Relaxed structures: MgAl2O4

In MgAl2O4, one Mg atom in 6 was replaced by As, W or Pt. All runs used one cell of 42 atoms, in which the atoms and the lattice relaxed.

As substituting for Mg in MgAl2O4 (Cmcm), 1 in 6, spin-polarized, relaxed in HSE06:
{"group": "Amm2", "cell": {"a": 9.507, "b": 8.38, "c": 9.219}, "sites": [["Al", "4c", 0.1726, 0, 0.6939], ["Al", "4c", 0.3256, 0, 0.9658], ["Al", "8f", 0.1899, 0.1656, 0.1987], ["Al", "8f", 0.3257, 0.1681, 0.4699], ["As", "2a", 0, 0, 0.4133], ["Mg", "2b", 0.5, 0, 0.2256], ["Mg", "4d", 0, 0.1654, 0.9537], ["Mg", "4e", 0.5, 0.1672, 0.7231], ["O", "2a", 0, 0, 0.7879], ["O", "2b", 0.5, 0, 0.8786], ["O", "4c", 0.1439, 0, 0.0665], ["O", "4c", 0.2641, 0, 0.3273], ["O", "4c", 0.3587, 0, 0.6026], ["O", "4d", 0, 0.1668, 0.2788], ["O", "4e", 0.5, 0.1683, 0.3834], ["O", "8f", 0.1476, 0.1771, 0.5708], ["O", "8f", 0.2517, 0.1685, 0.8348], ["O", "8f", 0.3651, 0.1647, 0.1018]]}

As substituting for Mg in MgAl2O4 (Cmcm), 1 in 6, spin-polarized, relaxed in PBEsol:
{"group": "Amm2", "cell": {"a": 9.514, "b": 8.414, "c": 9.252}, "sites": [["Al", "4c", 0.173, 0, 0.6945], ["Al", "4c", 0.3254, 0, 0.9661], ["Al", "8f", 0.1886, 0.1655, 0.1991], ["Al", "8f", 0.3255, 0.1681, 0.4698], ["As", "2a", 0, 0, 0.4163], ["Mg", "2b", 0.5, 0, 0.2255], ["Mg", "4d", 0, 0.1655, 0.9527], ["Mg", "4e", 0.5, 0.1672, 0.7229], ["O", "2a", 0, 0, 0.7877], ["O", "2b", 0.5, 0, 0.8788], ["O", "4c", 0.1432, 0, 0.066], ["O", "4c", 0.2642, 0, 0.3273], ["O", "4c", 0.359, 0, 0.6031], ["O", "4d", 0, 0.1683, 0.2784], ["O", "4e", 0.5, 0.1684, 0.3833], ["O", "8f", 0.1467, 0.1767, 0.5699], ["O", "8f", 0.2513, 0.1682, 0.8347], ["O", "8f", 0.365, 0.1649, 0.1023]]}

As substituting for Mg in MgAl2O4 (Cmcm), 1 in 6, spin-polarized, relaxed in r2SCAN:
{"group": "Amm2", "cell": {"a": 9.522, "b": 8.389, "c": 9.232}, "sites": [["Al", "4c", 0.1725, 0, 0.6942], ["Al", "4c", 0.3257, 0, 0.9657], ["Al", "8f", 0.1897, 0.1656, 0.1989], ["Al", "8f", 0.3259, 0.1681, 0.4699], ["As", "2a", 0, 0, 0.4132], ["Mg", "2b", 0.5, 0, 0.2253], ["Mg", "4d", 0, 0.1656, 0.954], ["Mg", "4e", 0.5, 0.1671, 0.7227], ["O", "2a", 0, 0, 0.788], ["O", "2b", 0.5, 0, 0.8786], ["O", "4c", 0.1438, 0, 0.0667], ["O", "4c", 0.2644, 0, 0.3273], ["O", "4c", 0.359, 0, 0.6026], ["O", "4d", 0, 0.1677, 0.2783], ["O", "4e", 0.5, 0.1683, 0.3833], ["O", "8f", 0.1477, 0.177, 0.5709], ["O", "8f", 0.2517, 0.1685, 0.8349], ["O", "8f", 0.3651, 0.1648, 0.1018]]}

As substituting for Mg in MgAl2O4 (Cmcm), 1 in 6, spin-polarized, relaxed in r2SCAN+D3(BJ):
{"group": "Amm2", "cell": {"a": 9.484, "b": 8.361, "c": 9.199}, "sites": [["Al", "4c", 0.1727, 0, 0.6945], ["Al", "4c", 0.3256, 0, 0.9657], ["Al", "8f", 0.1894, 0.1656, 0.199], ["Al", "8f", 0.3258, 0.168, 0.4698], ["As", "2a", 0, 0, 0.414], ["Mg", "2b", 0.5, 0, 0.225], ["Mg", "4d", 0, 0.1656, 0.954], ["Mg", "4e", 0.5, 0.1671, 0.7224], ["O", "2a", 0, 0, 0.7881], ["O", "2b", 0.5, 0, 0.8786], ["O", "4c", 0.1434, 0, 0.0665], ["O", "4c", 0.2644, 0, 0.3274], ["O", "4c", 0.3592, 0, 0.6029], ["O", "4d", 0, 0.168, 0.2783], ["O", "4e", 0.5, 0.1684, 0.3832], ["O", "8f", 0.1474, 0.177, 0.5705], ["O", "8f", 0.2515, 0.1683, 0.8348], ["O", "8f", 0.3653, 0.1648, 0.1021]]}

W substituting for Mg in MgAl2O4 (Cmcm), 1 in 6, spin-polarized, relaxed in HSE06:
{"group": "Amm2", "cell": {"a": 9.408, "b": 8.385, "c": 9.194}, "sites": [["Al", "4c", 0.1722, 0, 0.6972], ["Al", "4c", 0.3236, 0, 0.9668], ["Al", "8f", 0.1807, 0.1646, 0.1997], ["Al", "8f", 0.3254, 0.168, 0.4675], ["Mg", "2b", 0.5, 0, 0.2241], ["Mg", "4d", 0, 0.1653, 0.9474], ["Mg", "4e", 0.5, 0.1667, 0.7225], ["O", "2a", 0, 0, 0.7935], ["O", "2b", 0.5, 0, 0.8799], ["O", "4c", 0.1418, 0, 0.0657], ["O", "4c", 0.2619, 0, 0.3282], ["O", "4c", 0.3571, 0, 0.6014], ["O", "4d", 0, 0.1708, 0.2834], ["O", "4e", 0.5, 0.1683, 0.3817], ["O", "8f", 0.1429, 0.1751, 0.5632], ["O", "8f", 0.2508, 0.167, 0.8319], ["O", "8f", 0.3615, 0.1667, 0.1015], ["W", "2a", 0, 0, 0.4587]]}

W substituting for Mg in MgAl2O4 (Cmcm), 1 in 6, spin-polarized, relaxed in PBEsol:
{"group": "Amm2", "cell": {"a": 9.409, "b": 8.436, "c": 9.223}, "sites": [["Al", "4c", 0.1699, 0, 0.696], ["Al", "4c", 0.3232, 0, 0.9662], ["Al", "8f", 0.1806, 0.1642, 0.2004], ["Al", "8f", 0.325, 0.1681, 0.4671], ["Mg", "2b", 0.5, 0, 0.2239], ["Mg", "4d", 0, 0.1645, 0.9488], ["Mg", "4e", 0.5, 0.1668, 0.7224], ["O", "2a", 0, 0, 0.7965], ["O", "2b", 0.5, 0, 0.8795], ["O", "4c", 0.1412, 0, 0.0662], ["O", "4c", 0.2627, 0, 0.3277], ["O", "4c", 0.3558, 0, 0.6012], ["O", "4d", 0, 0.1695, 0.2873], ["O", "4e", 0.5, 0.1683, 0.3815], ["O", "8f", 0.1409, 0.1776, 0.561], ["O", "8f", 0.2509, 0.1668, 0.8308], ["O", "8f", 0.3615, 0.1669, 0.1015], ["W", "2a", 0, 0, 0.4614]]}

W substituting for Mg in MgAl2O4 (Cmcm), 1 in 6, spin-polarized, relaxed in r2SCAN:
{"group": "Amm2", "cell": {"a": 9.416, "b": 8.403, "c": 9.206}, "sites": [["Al", "4c", 0.1707, 0, 0.6965], ["Al", "4c", 0.3235, 0, 0.9663], ["Al", "8f", 0.1808, 0.1645, 0.2], ["Al", "8f", 0.3255, 0.1682, 0.4674], ["Mg", "2b", 0.5, 0, 0.2234], ["Mg", "4d", 0, 0.1649, 0.9485], ["Mg", "4e", 0.5, 0.1667, 0.7222], ["O", "2a", 0, 0, 0.7953], ["O", "2b", 0.5, 0, 0.8796], ["O", "4c", 0.1417, 0, 0.0662], ["O", "4c", 0.2613, 0, 0.3284], ["O", "4c", 0.3567, 0, 0.6011], ["O", "4d", 0, 0.1711, 0.2843], ["O", "4e", 0.5, 0.1681, 0.3814], ["O", "8f", 0.1427, 0.1763, 0.5627], ["O", "8f", 0.251, 0.167, 0.8316], ["O", "8f", 0.3616, 0.1665, 0.1014], ["W", "2a", 0, 0, 0.4592]]}

W substituting for Mg in MgAl2O4 (Cmcm), 1 in 6, spin-polarized, relaxed in r2SCAN+D3(BJ):
{"group": "Amm2", "cell": {"a": 9.381, "b": 8.375, "c": 9.174}, "sites": [["Al", "4c", 0.1707, 0, 0.6967], ["Al", "4c", 0.3235, 0, 0.9662], ["Al", "8f", 0.1808, 0.1645, 0.2001], ["Al", "8f", 0.3255, 0.1682, 0.4673], ["Mg", "2b", 0.5, 0, 0.223], ["Mg", "4d", 0, 0.1647, 0.9488], ["Mg", "4e", 0.5, 0.1666, 0.7219], ["O", "2a", 0, 0, 0.7955], ["O", "2b", 0.5, 0, 0.8796], ["O", "4c", 0.1414, 0, 0.066], ["O", "4c", 0.2613, 0, 0.3285], ["O", "4c", 0.357, 0, 0.6014], ["O", "4d", 0, 0.1714, 0.2841], ["O", "4e", 0.5, 0.1681, 0.3813], ["O", "8f", 0.1427, 0.1764, 0.5625], ["O", "8f", 0.251, 0.1669, 0.8316], ["O", "8f", 0.3619, 0.1665, 0.1017], ["W", "2a", 0, 0, 0.4591]]}

Pt substituting for Mg in MgAl2O4 (Cmcm), 1 in 6, relaxed in HSE06:
42
Lattice="4.1733 4.5961 0.0159 -4.1733 4.5961 0.0159 0 0.0326 9.5061" pbc="T T T"
Al 0 3.332 0.655
Al 2.777 3.332 0.655
Al -2.785 3.396 0.717
O 1.389 2.14 1.048
O -1.389 2.112 1.051
O -0.007 6.708 1.067
Pt 1.388 5.472 1.976
O -0.026 4.126 2.401
O 2.803 4.126 2.401
O -2.785 4.197 2.387
Mg -0.017 1.073 2.563
Mg -1.38 5.669 2.579
O -1.304 2.229 3.799
O 1.389 2.18 3.772
O -0.092 6.825 3.815
Al -2.785 3.318 4.009
Al 0.023 3.43 4.169
Al 2.754 3.43 4.169
O -0.009 0.078 4.736
O 1.389 4.625 4.835
O -1.387 4.674 4.752
Al -2.785 5.863 5.506
Al -0.013 5.897 5.465
Al 2.79 5.897 5.465
O 1.388 7.123 5.819
O 0.017 2.528 5.87
O -1.413 7.124 5.885
Mg -1.395 3.597 7.13
Mg 1.389 3.646 7.148
O -0.034 5.081 7.101
O 2.811 5.081 7.101
Mg -0.002 8.193 7.146
O -2.785 5.049 7.162
O -0.028 2.454 8.484
O -1.369 7.05 8.5
O 1.389 7.079 8.503
Al 0.002 5.826 8.762
Al 2.775 5.826 8.762
Al -2.785 5.85 8.828
O 1.389 4.49 9.188
O -1.379 4.591 9.506
O -0.018 9.188 9.522

Pt substituting for Mg in MgAl2O4 (Cmcm), 1 in 6, relaxed in PBEsol:
42
Lattice="4.1891 4.6107 0.0146 -4.1891 4.6107 0.0146 0 0.03 9.5303" pbc="T T T"
Al -2.795 3.403 0.721
Al 0.006 3.353 0.657
Al 2.782 3.353 0.657
O -1.393 2.111 1.055
O 1.394 2.144 1.057
O -0.009 6.722 1.07
Pt 1.394 5.481 1.972
O -0.028 4.139 2.411
O 2.815 4.139 2.411
O -2.795 4.212 2.389
Mg -0.018 1.082 2.56
Mg -1.384 5.693 2.575
O -1.307 2.23 3.801
O 1.394 2.183 3.78
O -0.095 6.841 3.816
Al -2.795 3.323 4.01
Al 0.024 3.44 4.184
Al 2.764 3.44 4.184
O -0.008 0.075 4.749
O -1.393 4.685 4.763
O 1.394 4.638 4.851
Al -2.795 5.874 5.519
Al -0.013 5.914 5.477
Al 2.801 5.914 5.477
O 1.394 7.148 5.832
O 0.017 2.537 5.888
O -1.419 7.148 5.903
O -0.036 5.096 7.117
O 2.824 5.096 7.117
Mg -1.4 3.604 7.15
Mg 1.394 3.656 7.158
O -2.795 5.063 7.182
Mg -0.002 8.215 7.165
O -0.03 2.463 8.506
O -1.372 7.074 8.521
O 1.394 7.106 8.523
Al 0.003 5.842 8.785
Al 2.785 5.842 8.785
Al -2.795 5.867 8.85
O 1.394 4.493 9.189
O -1.383 4.604 9.533
O -0.018 9.214 9.547

Pt substituting for Mg in MgAl2O4 (Cmcm), 1 in 6, relaxed in r2SCAN:
42
Lattice="4.1783 4.6024 0.0152 -4.1783 4.6024 0.0152 0 0.0313 9.5224" pbc="T T T"
Al 0.002 3.341 0.654
Al 2.778 3.341 0.654
Al -2.788 3.4 0.72
O -1.387 2.119 1.051
O 1.39 2.145 1.051
O -0.011 6.721 1.066
Pt 1.39 5.477 1.985
O -0.033 4.127 2.409
O 2.813 4.127 2.409
O -2.788 4.204 2.39
Mg -0.016 1.081 2.561
Mg -1.382 5.683 2.576
O -1.305 2.231 3.805
O 1.39 2.182 3.778
O -0.093 6.833 3.82
Al -2.788 3.322 4.012
Al 0.022 3.433 4.178
Al 2.758 3.433 4.178
O -0.009 0.076 4.747
O 1.39 4.629 4.843
O -1.389 4.679 4.762
Al -2.788 5.867 5.516
Al -0.012 5.903 5.474
Al 2.793 5.903 5.474
O 1.39 7.13 5.829
O 0.017 2.529 5.88
O -1.415 7.131 5.896
Mg -1.396 3.598 7.14
O -0.034 5.085 7.112
O 2.814 5.085 7.112
Mg 1.39 3.646 7.161
O -2.788 5.054 7.174
Mg -0.001 8.2 7.155
O -0.027 2.456 8.497
O -1.371 7.059 8.512
O 1.39 7.088 8.515
Al 0.002 5.833 8.773
Al 2.779 5.833 8.773
Al -2.788 5.856 8.84
O 1.39 4.495 9.199
O -1.38 4.598 9.522
O -0.018 9.2 9.537

Pt substituting for Mg in MgAl2O4 (Cmcm), 1 in 6, relaxed in r2SCAN+D3(BJ):
42
Lattice="4.1644 4.5864 0.0149 -4.1644 4.5864 0.0149 0 0.0307 9.4836" pbc="T T T"
Al 0.003 3.332 0.652
Al 2.768 3.332 0.652
Al -2.779 3.39 0.716
O -1.378 2.112 1.048
O 1.386 2.134 1.05
O -0.015 6.699 1.063
Pt 1.386 5.461 1.982
O -0.035 4.112 2.399
O 2.806 4.112 2.399
O -2.779 4.189 2.379
Mg -0.014 1.081 2.543
Mg -1.379 5.667 2.558
O -1.302 2.219 3.786
O 1.386 2.172 3.759
O -0.092 6.806 3.801
Al -2.779 3.312 3.997
Al 0.022 3.42 4.16
Al 2.75 3.42 4.16
O -0.008 0.073 4.728
O -1.386 4.659 4.743
O 1.386 4.613 4.824
Al -2.779 5.844 5.492
Al -0.012 5.88 5.451
Al 2.783 5.88 5.451
O 1.386 7.107 5.808
O 0.017 2.52 5.858
O -1.41 7.107 5.873
Mg -1.392 3.582 7.111
Mg 1.386 3.629 7.133
O -2.779 5.035 7.145
O -0.034 5.066 7.084
O 2.805 5.066 7.084
Mg -0.002 8.168 7.126
O -0.026 2.452 8.459
O -1.367 7.038 8.473
O 1.386 7.066 8.481
Al 0.001 5.813 8.74
Al 2.77 5.813 8.74
Al -2.779 5.835 8.804
O 1.386 4.478 9.165
O -1.376 4.585 9.484
O -0.018 9.171 9.499
